Relaxed structures: Ba2MgS2I2

In Ba2MgS2I2, every I atom was replaced by Cl or Br. Each began in the structure of Ba2MgS2I2, and the atoms and the lattice relaxed within its symmetry.

Ba2MgS2I2 (I4/mmm), relaxed in PBEsol+D3(BJ) (GPAW):
{"group": "I4/mmm", "cell": {"a": 4.901, "c": 17.206}, "sites": [["Ba", "4e", 0, 0, 0.3863], ["I", "4e", 0, 0, 0.1818], ["Mg", "2a", 0, 0, 0], ["S", "4c", 0, 0.5, 0]]}

Ba2MgS2I2 (I4/mmm), relaxed in BLYP+D3(BJ) (SIESTA):
{"group": "I4/mmm", "cell": {"a": 4.995, "c": 17.71}, "sites": [["Ba", "4e", 0, 0, 0.3863], ["I", "4e", 0, 0, 0.1821], ["Mg", "2a", 0, 0, 0], ["S", "4c", 0, 0.5, 0]]}

Ba2MgS2Cl2 (I4/mmm), relaxed in PBEsol (VASP):
{"group": "I4/mmm", "cell": {"a": 4.906, "c": 15.638}, "sites": [["Ba", "4e", 0, 0, 0.376], ["Cl", "4e", 0, 0, 0.178], ["Mg", "2a", 0, 0, 0], ["S", "4c", 0, 0.5, 0]]}

Ba2MgS2Cl2 (I4/mmm), relaxed in PBEsol+D3(BJ) (GPAW):
{"group": "I4/mmm", "cell": {"a": 4.853, "c": 15.506}, "sites": [["Ba", "4e", 0, 0, 0.3747], ["Cl", "4e", 0, 0, 0.1773], ["Mg", "2a", 0, 0, 0], ["S", "4c", 0, 0.5, 0]]}

Ba2MgS2Br2 (I4/mmm), relaxed in PBEsol (VASP):
{"group": "I4/mmm", "cell": {"a": 4.918, "c": 16.375}, "sites": [["Ba", "4e", 0, 0, 0.3806], ["Br", "4e", 0, 0, 0.1794], ["Mg", "2a", 0, 0, 0], ["S", "4c", 0, 0.5, 0]]}

Ba2MgS2Br2 (I4/mmm), relaxed in PBEsol+D3(BJ) (GPAW):
{"group": "I4/mmm", "cell": {"a": 4.866, "c": 16.195}, "sites": [["Ba", "4e", 0, 0, 0.3792], ["Br", "4e", 0, 0, 0.1793], ["Mg", "2a", 0, 0, 0], ["S", "4c", 0, 0.5, 0]]}

Ba2MgS2Br2 (I4/mmm), relaxed in BLYP+D3(BJ) (SIESTA):
{"group": "I4/mmm", "cell": {"a": 4.949, "c": 16.699}, "sites": [["Ba", "4e", 0, 0, 0.3791], ["Br", "4e", 0, 0, 0.1802], ["Mg", "2a", 0, 0, 0], ["S", "4c", 0, 0.5, 0]]}
